Computed properties of VGeO2 (R-3m)

The starting structure is a calculated one from the Alexandria database (agm002777916).

How was it computed?
The geometry is from r2SCAN (our DFT code, 500 eV cutoff) under symmetry constraints. Values from the hybrid HSE06 (our DFT code) and PBEsol (our DFT code) follow a separate relaxation.

Computing times, on virtual CPUs of a shared AMD EPYC server
Method | k-points | One run
r2SCAN (our DFT code) | 14×14×14 | 96 s on 1 CPU
PBEsol (our DFT code) | 14×14×14 | 50 s on 1 CPU
r2SCAN+rVV10 (our DFT code) | 14×14×14 | 47 s on 1 CPU
r2SCAN-L (VASP) | 14×14×14 | not given
HSE06 (our DFT code) | 11×11×11 | 32 s on 8 CPUs
RPA@r2SCAN (VASP) | n/a | not given
PBEsol+DMFT (w2dynamics) | 16×16×16 | not given
One run is the wall time to compute the 4-atom cell from scratch, at fixed geometry with those k-points, plus any analysis of its bands, orbitals and charges, which differs between methods. The RPA's time for a cell covers about twenty starts of its program, on the primitive cell and several k-meshes, which count as one run. DMFT's k-points and times are for primitive cells, which can have fewer atoms, and one run covers its bands and all the iterations of its loop.

r2SCAN tends to overstate a metal's moments. HSE06 tends to make a metal's bands too wide and its moments too large, so a GGA is often nearer to measurement. The density of states is a broadened average over interpolated bands, and can be 20% or more from the value at the Fermi level itself. The spins were started parallel, and another order may lie lower. A review of the runs doubts the density of states and spin moment per atom from WC (FLEUR), as the result may owe much to the strain of another method's geometry.

Where are the atoms?
The crystal is trigonal (R-3m). Its primitive cell in extended XYZ format, in Å:
4
Lattice="1.4688 2.544 0 -1.4688 2.544 0 0 -1.696 6.4293" pbc="T T T"
O 0 0 2.157
O 0 3.392 4.273
V 0 1.696 3.215
Ge 0 0 0

What is known of its stability?
At 0 K, r2SCAN finds it unstable, with imaginary vibration at the zone centre (down to 75i cm⁻¹), though PBEsol finds no imaginary vibration at the zone centre. The RPA's numerical error is about 5 meV per atom in a crystal with a clear gap and 15 in one without (40 in a magnetic metal), or at times three times that, so it doesn't resolve smaller differences. In RPA@r2SCAN (VASP), at the r2SCAN geometry, this crystal's formation energy from the elements is −1.696 eV/atom.

What does the calculation predict?
Property | r2SCAN | HSE06 | PBEsol
Formation energy (eV/atom) | −1.815 | −1.856 | n/a
Spin moment per atom (μB) | 0.46 | 0.49 | 0.06
Volume per atom (Å³) | 12.01 | 12.13 | n/a
Density of states at E_F (states/eV per atom) | 0.49 | 0.11 | 0.61
Highest phonon at Γ (cm⁻¹) | 547 | 624 | n/a

It has no band gap in r2SCAN, and the states at the Fermi level are mainly V d. It has none in HSE06 either. The machine-learned potential MACE-MPA-0 disagrees on the volume per atom, giving 13.33 Å³. All-electron WC in the program FLEUR disagrees on the density of states at E_F, giving 0.79 states/eV per atom. Dynamical mean-field theory (PBEsol+DMFT in w2dynamics; U = 5.8 eV and J = 0.64 eV on V d; a static U of 8 eV on O p) describes the paramagnet at 600 K. Such results depend on U and J, and some true Mott insulators stay metals. The paramagnet is a bad metal, in which d electrons of V scatter too strongly to form quasiparticles, so it has no mass enhancement. It has unscreened d moments of up to 1.9 μB.